Relaxed structures from a DFT study of Ta on Al's site in AlN (P63mc)

They can include metastable forms, forms that only their symmetry keeps from distorting, and reference structures, such as a clean host or a free molecule. Many lattices were held, and may come from another functional.

A supercell with the defect (35 Al, 36 N and 1 Ta atoms, charge +2), relaxed in r2SCAN:
72
Lattice="9.3154 0 0 4.6577 8.0673 0 0 0 9.952" pbc="T T T"
Al 3.166 1.811 0.023
Al 6.15 1.811 0.023
Al 4.658 4.482 0.007
Al 7.717 4.525 0.023
Al 10.914 4.526 0.023
Al 6.225 7.109 0.023
Al 12.406 7.109 0.023
Al 9.316 7.171 0.012
N 3.099 1.79 1.905
N 6.211 1.79 1.905
N 9.313 1.791 1.907
N 4.655 4.48 1.898
N 7.763 4.477 1.905
N 10.863 4.477 1.905
N 6.207 7.172 1.905
N 9.313 7.169 1.904
N 12.419 7.172 1.905
Al 1.601 0.868 2.542
Al 4.657 0.889 2.506
Al 7.713 0.868 2.542
Al 3.112 3.589 2.506
Al 6.203 3.589 2.506
Al 9.315 3.642 2.542
Al 4.658 6.266 2.506
Al 7.769 6.278 2.506
Al 10.862 6.278 2.506
N 1.551 0.901 4.418
N 4.66 0.898 4.393
N 7.769 0.901 4.418
N 3.109 3.589 4.394
N 6.211 3.589 4.394
N 9.318 3.583 4.418
N 4.66 6.275 4.394
N 7.766 6.277 4.393
N 10.87 6.277 4.393
Al 3.118 1.802 4.982
Al 6.197 1.802 4.982
Al 9.315 1.793 5.002
Al 4.658 4.482 4.986
Al 7.749 4.489 4.982
Al 10.882 4.489 4.982
Al 6.209 7.156 4.982
Al 9.316 7.171 4.984
Al 12.422 7.156 4.982
N 3.111 1.795 6.88
N 6.2 1.796 6.88
N 9.313 1.791 6.943
N 4.655 4.48 6.886
N 7.752 4.484 6.88
N 10.874 4.484 6.88
N 6.208 7.16 6.88
N 9.313 7.169 6.882
N 12.418 7.16 6.88
Al 1.586 0.877 7.39
Al 7.729 0.877 7.39
Al 9.315 3.624 7.39
Al 4.658 0.891 7.458
Al 3.11 3.588 7.462
Al 6.205 3.589 7.462
Al 4.657 6.268 7.462
Al 7.767 6.277 7.458
Al 10.863 6.277 7.458
N 1.61 0.867 9.345
N 7.71 0.867 9.345
N 9.318 3.651 9.345
N 4.66 0.891 9.362
N 3.103 3.585 9.37
N 6.218 3.585 9.37
N 4.66 6.282 9.37
N 7.772 6.28 9.362
N 10.864 6.28 9.362
Ta 9.316 1.793 9.907

A supercell with the defect (95 Al, 96 N and 1 Ta atoms, charge +2), relaxed in r2SCAN:
192
Lattice="12.4205 0 0 6.2102 10.7565 0 0 0 14.928" pbc="T T T"
Al 3.182 1.812 0.019
Al 6.21 1.794 0.007
Al 9.238 1.812 0.019
Al 4.669 4.489 0.007
Al 7.752 4.488 0.006
Al 10.814 4.539 0.018
Al 14.028 4.539 0.019
Al 6.21 7.158 0.007
Al 9.315 7.171 0.007
Al 12.42 7.181 0.008
Al 15.526 7.17 0.007
Al 7.786 9.784 0.018
Al 17.056 9.784 0.019
Al 10.877 9.855 0.008
Al 13.964 9.855 0.008
N 3.103 1.792 1.902
N 6.21 1.793 1.903
N 9.316 1.792 1.902
N 12.42 1.792 1.893
N 4.655 4.48 1.902
N 7.764 4.48 1.902
N 10.868 4.48 1.901
N 13.972 4.48 1.901
N 6.21 7.173 1.902
N 9.314 7.17 1.902
N 12.42 7.169 1.904
N 15.526 7.17 1.903
N 7.762 9.861 1.901
N 10.866 9.86 1.904
N 13.974 9.86 1.904
N 17.078 9.861 1.902
Al 1.605 0.866 2.538
Al 4.669 0.892 2.507
Al 7.751 0.892 2.507
Al 10.815 0.866 2.538
Al 3.113 3.59 2.511
Al 6.21 3.587 2.5
Al 9.307 3.59 2.511
Al 12.42 3.646 2.538
Al 4.659 6.274 2.501
Al 7.762 6.274 2.5
Al 10.866 6.287 2.507
Al 13.975 6.287 2.507
Al 6.21 8.954 2.511
Al 9.325 8.956 2.507
Al 12.421 8.964 2.501
Al 15.516 8.956 2.507
N 1.549 0.899 4.404
N 4.655 0.898 4.397
N 7.766 0.898 4.397
N 10.873 0.899 4.404
N 3.103 3.584 4.4
N 6.211 3.586 4.393
N 9.318 3.585 4.4
N 12.421 3.581 4.404
N 4.658 6.275 4.393
N 7.763 6.275 4.393
N 10.869 6.272 4.397
N 13.973 6.272 4.397
N 6.211 8.967 4.4
N 9.313 8.966 4.397
N 12.421 8.964 4.394
N 15.529 8.966 4.397
Al 3.11 1.796 5.003
Al 6.21 1.795 4.99
Al 9.31 1.796 5.003
Al 12.42 1.793 5.015
Al 4.661 4.484 4.989
Al 7.76 4.484 4.989
Al 10.862 4.485 5.003
Al 13.978 4.485 5.003
Al 6.21 7.167 4.989
Al 9.313 7.17 4.99
Al 12.42 7.173 4.99
Al 15.528 7.17 4.99
Al 7.763 9.854 5.003
Al 10.869 9.859 4.99
Al 13.972 9.859 4.99
Al 17.078 9.854 5.003
N 3.102 1.791 6.895
N 6.21 1.793 6.884
N 9.318 1.791 6.896
N 12.42 1.792 6.905
N 4.657 4.481 6.884
N 7.762 4.481 6.884
N 10.87 4.48 6.896
N 13.97 4.48 6.896
N 6.21 7.171 6.884
N 9.315 7.17 6.884
N 12.42 7.171 6.884
N 15.526 7.17 6.884
N 7.762 9.863 6.896
N 10.868 9.86 6.884
N 13.972 9.86 6.884
N 17.078 9.863 6.896
Al 1.554 0.895 7.489
Al 4.661 0.894 7.473
Al 7.759 0.894 7.473
Al 10.866 0.895 7.489
Al 3.109 3.588 7.476
Al 6.21 3.586 7.472
Al 9.311 3.588 7.476
Al 12.42 3.588 7.489
Al 4.658 6.274 7.472
Al 7.762 6.274 7.473
Al 10.868 6.279 7.473
Al 13.973 6.279 7.473
Al 6.21 8.959 7.476
Al 9.319 8.962 7.473
Al 12.421 8.964 7.472
Al 15.522 8.962 7.473
N 1.552 0.897 9.4
N 4.661 0.895 9.371
N 7.761 0.895 9.371
N 10.869 0.897 9.4
N 3.109 3.588 9.374
N 6.211 3.586 9.371
N 9.313 3.588 9.374
N 12.421 3.585 9.4
N 4.658 6.275 9.371
N 7.763 6.275 9.371
N 10.869 6.278 9.371
N 13.973 6.278 9.371
N 6.211 8.96 9.374
N 9.318 8.963 9.371
N 12.421 8.964 9.37
N 15.523 8.963 9.371
Al 3.119 1.798 9.947
Al 9.301 1.798 9.947
Al 10.856 4.492 9.947
Al 13.985 4.492 9.947
Al 7.766 9.845 9.947
Al 17.075 9.845 9.947
Al 6.21 1.795 9.952
Al 12.42 1.793 9.961
Al 4.663 4.485 9.955
Al 7.758 4.485 9.955
Al 6.21 7.165 9.955
Al 9.314 7.17 9.953
Al 12.42 7.174 9.953
Al 15.527 7.17 9.953
Al 10.871 9.859 9.953
Al 13.97 9.859 9.953
N 3.117 1.798 11.855
N 6.21 1.795 11.854
N 9.303 1.798 11.855
N 12.42 1.792 11.923
N 4.66 4.483 11.858
N 7.76 4.483 11.858
N 10.857 4.489 11.855
N 13.983 4.489 11.855
N 6.21 7.168 11.858
N 9.313 7.169 11.854
N 12.42 7.171 11.856
N 15.527 7.169 11.854
N 7.764 9.847 11.855
N 17.076 9.846 11.855
N 10.868 9.859 11.856
N 13.972 9.859 11.856
Al 1.591 0.875 12.357
Al 4.671 0.892 12.434
Al 7.75 0.892 12.434
Al 10.829 0.874 12.356
Al 3.116 3.592 12.434
Al 6.21 3.586 12.44
Al 9.305 3.591 12.434
Al 12.421 3.629 12.357
Al 4.658 6.274 12.44
Al 7.762 6.274 12.44
Al 10.865 6.288 12.434
Al 13.976 6.288 12.434
Al 6.21 8.952 12.434
Al 9.326 8.955 12.434
Al 12.421 8.964 12.44
Al 15.515 8.955 12.434
N 1.613 0.864 14.318
N 4.67 0.889 14.337
N 7.751 0.89 14.337
N 10.808 0.862 14.318
N 3.103 3.584 14.343
N 6.211 3.583 14.343
N 9.32 3.584 14.343
N 12.422 3.654 14.318
N 4.656 6.277 14.343
N 7.766 6.277 14.343
N 10.868 6.288 14.338
N 13.973 6.289 14.338
N 6.211 8.969 14.343
N 9.327 8.957 14.338
N 12.421 8.964 14.341
N 15.514 8.957 14.338
Ta 12.42 1.792 14.869

A supercell with the defect (35 Al, 36 N and 1 Ta atoms, charge +2), relaxed in HSE06 with r2SCAN's correction to the forces for the k-mesh:
72
Lattice="9.3133 0 0 4.6567 8.0656 0 0 0 9.9491" pbc="T T T"
Al 3.166 1.811 0.023
Al 6.148 1.811 0.023
Al 4.657 4.481 0.007
Al 7.715 4.525 0.023
Al 10.912 4.525 0.023
Al 6.224 7.107 0.023
Al 12.403 7.107 0.023
Al 9.314 7.17 0.013
N 3.099 1.79 1.905
N 6.209 1.789 1.905
N 9.311 1.79 1.9
N 4.654 4.479 1.898
N 7.76 4.476 1.905
N 10.861 4.476 1.905
N 6.205 7.17 1.905
N 9.311 7.167 1.904
N 12.416 7.17 1.905
Al 1.602 0.867 2.54
Al 4.656 0.889 2.506
Al 7.711 0.867 2.54
Al 3.111 3.589 2.505
Al 6.201 3.589 2.505
Al 9.313 3.642 2.54
Al 4.656 6.265 2.505
Al 7.767 6.277 2.506
Al 10.859 6.277 2.506
N 1.551 0.901 4.415
N 4.659 0.898 4.392
N 7.768 0.901 4.415
N 3.109 3.588 4.393
N 6.21 3.588 4.393
N 9.316 3.582 4.415
N 4.659 6.273 4.393
N 7.764 6.276 4.392
N 10.867 6.276 4.392
Al 3.117 1.801 4.98
Al 6.196 1.801 4.98
Al 9.314 1.793 4.997
Al 4.657 4.481 4.984
Al 7.747 4.488 4.98
Al 10.88 4.488 4.98
Al 6.208 7.154 4.98
Al 9.314 7.17 4.982
Al 12.419 7.154 4.98
N 3.11 1.795 6.878
N 6.199 1.795 6.878
N 9.311 1.79 6.939
N 4.654 4.479 6.884
N 7.751 4.483 6.878
N 10.871 4.483 6.878
N 6.206 7.158 6.878
N 9.311 7.167 6.88
N 12.415 7.158 6.878
Al 1.585 0.877 7.387
Al 7.728 0.877 7.387
Al 9.313 3.623 7.387
Al 4.656 0.891 7.456
Al 3.11 3.588 7.46
Al 6.203 3.588 7.46
Al 4.656 6.267 7.46
Al 7.765 6.276 7.456
Al 10.861 6.276 7.456
N 1.605 0.87 9.346
N 7.713 0.869 9.346
N 9.316 3.644 9.346
N 4.659 0.891 9.36
N 3.102 3.584 9.368
N 6.216 3.584 9.367
N 4.659 6.281 9.368
N 7.77 6.279 9.36
N 10.862 6.279 9.36
Ta 9.313 1.792 9.904

A supercell with the defect (35 Al, 36 N and 1 Ta atoms, charge +2), relaxed in PBEsol with r2SCAN's correction to the forces for the k-mesh:
72
Lattice="9.3391 0 0 4.6695 8.0879 0 0 0 9.9644" pbc="T T T"
Al 3.173 1.817 0.022
Al 6.167 1.817 0.022
Al 4.67 4.494 0.006
Al 7.737 4.536 0.022
Al 10.942 4.535 0.022
Al 6.24 7.128 0.022
Al 12.439 7.128 0.022
Al 9.339 7.19 0.012
N 3.107 1.795 1.909
N 6.226 1.795 1.909
N 9.336 1.795 1.902
N 4.667 4.491 1.902
N 7.781 4.488 1.909
N 10.891 4.488 1.909
N 6.222 7.19 1.909
N 9.336 7.187 1.907
N 12.451 7.189 1.909
Al 1.604 0.87 2.542
Al 4.669 0.891 2.508
Al 7.734 0.87 2.542
Al 3.12 3.598 2.508
Al 6.219 3.598 2.508
Al 9.339 3.65 2.542
Al 4.669 6.282 2.508
Al 7.788 6.294 2.509
Al 10.889 6.294 2.508
N 1.554 0.904 4.424
N 4.672 0.9 4.4
N 7.79 0.904 4.424
N 3.118 3.598 4.401
N 6.227 3.598 4.401
N 9.342 3.592 4.424
N 4.672 6.291 4.401
N 7.786 6.293 4.4
N 10.898 6.294 4.4
Al 3.126 1.806 4.987
Al 6.214 1.806 4.987
Al 9.339 1.798 5.008
Al 4.67 4.494 4.991
Al 7.769 4.5 4.987
Al 10.91 4.5 4.987
Al 6.225 7.174 4.987
Al 9.339 7.19 4.989
Al 12.454 7.174 4.987
N 3.118 1.8 6.89
N 6.215 1.8 6.89
N 4.667 4.491 6.895
N 7.772 4.495 6.89
N 10.901 4.495 6.89
N 6.223 7.177 6.89
N 9.336 7.187 6.891
N 12.45 7.177 6.89
N 9.336 1.795 6.953
Al 1.589 0.879 7.399
Al 7.749 0.879 7.399
Al 9.339 3.632 7.399
Al 4.669 0.893 7.467
Al 3.118 3.597 7.471
Al 6.22 3.598 7.471
Al 4.669 6.284 7.471
Al 7.787 6.293 7.467
Al 10.891 6.293 7.467
N 1.611 0.871 9.359
N 4.672 0.893 9.374
N 7.733 0.871 9.359
N 3.111 3.595 9.381
N 6.233 3.594 9.381
N 9.342 3.657 9.36
N 4.673 6.298 9.381
N 7.792 6.297 9.374
N 10.891 6.297 9.374
Ta 9.339 1.797 9.916
